Crystal record: Sn3CdSSe3 (R3m)

Sn3CdSSe3 was derived from Pb3CdSSe3 (R3m; itself made from Pb3CdSe4 by substitution) by replacing Pb by Sn.

We optimised the atoms and lattice with plane-wave r2SCAN in our DFT code, keeping the symmetry. We then ran the hybrid HSE06 (our DFT code) and r2SCAN+SOC (our DFT code) on the result. For comparison we relaxed it with PBEsol (our DFT code).

Computing times, on virtual CPUs of a shared AMD EPYC server
Method | k-points | One run
r2SCAN (our DFT code) | 10×10×10 | 3.1 min on 2 CPUs
r2SCAN (VASP) | 10×10×10 | not given
PBEsol (our DFT code) | 10×10×10 | 3.4 min on 1 CPU
MS1 (VASP) | 10×10×10 | not given
r2SCAN+SOC (our DFT code) | 10×10×10 | 3.3 min on 4 CPUs
revPBE0 (our DFT code) | 6×6×6 | 82 s on 8 CPUs
HSE06 (our DFT code) | 10×10×10 | 2.5 min on 16 CPUs
One run is the wall time to compute the 8-atom cell from scratch, at fixed geometry with those k-points, plus any analysis of its bands, orbitals and charges, which differs between methods.

The formation energy's elemental references include the S8 molecule.

Trigonal, R3m (No. 160, hexagonal axes), with a = 4.165 Å, c = 41.388 Å
S 3a (0, 0, 0.3675)
Se 3a (0, 0, 0.1198), 3a (0, 0, 0.6277), 3a (0, 0, 0.8738)
Cd 3a (0, 0, 0.0063)
Sn 3a (0, 0, 0.2555), 3a (0, 0, 0.5018), 3a (0, 0, 0.7476)

Cd has 3 S at 2.67 and 3 Se at 3.05 Å.

Property | Method and value
Band gap (eV) | r2SCAN gives 0.28, HSE06 gives 0.43, PBEsol gives 0.00, r2SCAN+SOC gives 0.18
Formation energy (eV/atom) | r2SCAN gives −0.465, PBEsol gives −0.451
Volume per atom (Å³) | r2SCAN gives 25.91, PBEsol gives 24.69
Harmonic-mean electron mass (m_e) | HSE06 gives 0.232
Harmonic-mean hole mass (m_e) | HSE06 gives 0.37

revPBE0 typically makes a semiconductor's gap 0.6 eV too wide. The hybrid revPBE0 in our DFT code disagrees on the band gap, giving 0.94 eV.

At 0 K, the machine-learned potential SevenNet-l3i5 finds no imaginary vibration in a supercell of 32 atoms.